Tetragonal Ti2MnPt2CuAl2 from first principles

The starting structure is a calculated one from the Open Quantum Materials Database.

The geometry is from PBEsol (our DFT code, 420 eV cutoff) under symmetry constraints. Values from the hybrid HSE06 (our DFT code), the machine-learned potential MACE-MPA-0 and r2SCAN (our DFT code) follow a separate relaxation.

Computing times, on virtual CPUs of a shared AMD EPYC server
Method | k-points | One run
PBEsol (our DFT code) | 8×8×6 | 51 s on 1 CPU
r2SCAN (our DFT code) | 8×8×6 | 42 s on 1 CPU
MS1 (VASP) | 8×8×6 | not given
HSE06 (our DFT code) | 7×7×5 | 53 s on 4 CPUs
HSEsol (our DFT code) | 7×7×5 | 52 s on 4 CPUs
MACE-MPA-0 | n/a | under 1 s on 1 CPU
One run is the wall time to compute the 8-atom cell from scratch, at fixed geometry with those k-points, plus any analysis of its bands, orbitals and charges, which differs between methods.

The properties listed below are for a state with no moment on Mn. The formation energy's elemental references include antiferromagnetic fcc Mn. HSE06 tends to make a metal's bands too wide and its moments too large, so a GGA is often nearer to measurement. The density of states is a broadened average over interpolated bands, and can be 20% or more from the value at the Fermi level itself.

The crystal is tetragonal (P-4m2). Its primitive cell in fractional coordinates:
a, b, c = 4.256, 4.256, 6.08 Å; α, β, γ = 90°, 90°, 90°
Al 0 0.5 0.7485
Al 0.5 0 0.2515
Ti 0 0.5 0.245
Ti 0.5 0 0.755
Mn 0 0 0
Cu 0.5 0.5 0.5
Pt 0.5 0.5 0
Pt 0 0 0.5

Property | Method and value
Formation energy (eV/atom) | PBEsol gives −0.713, HSE06 gives −0.698, MACE-MPA-0 gives −0.710, r2SCAN gives −0.741
Volume per atom (Å³) | PBEsol gives 13.77, HSE06 gives 13.92, MACE-MPA-0 gives 14.20, r2SCAN gives 13.96
Bulk modulus (GPa) | PBEsol gives 194, MACE-MPA-0 gives 153, r2SCAN gives 193
Density of states at E_F (states/eV per atom) | PBEsol gives 0.51, HSE06 gives 0.11, r2SCAN gives 0.28
Shear modulus (GPa) | PBEsol gives 69, MACE-MPA-0 gives 52, r2SCAN gives 86
Debye temperature from elasticity (K) | PBEsol gives 369, MACE-MPA-0 gives 321, r2SCAN gives 409
Highest phonon at Γ (cm⁻¹) | PBEsol gives 352, MACE-MPA-0 gives 297, r2SCAN gives 366

It has no band gap in PBEsol, and the states at the Fermi level are mainly Ti d and Mn d. It has none in HSE06 or HSEsol either.

At 0 K, PBEsol finds no imaginary vibration at the zone centre.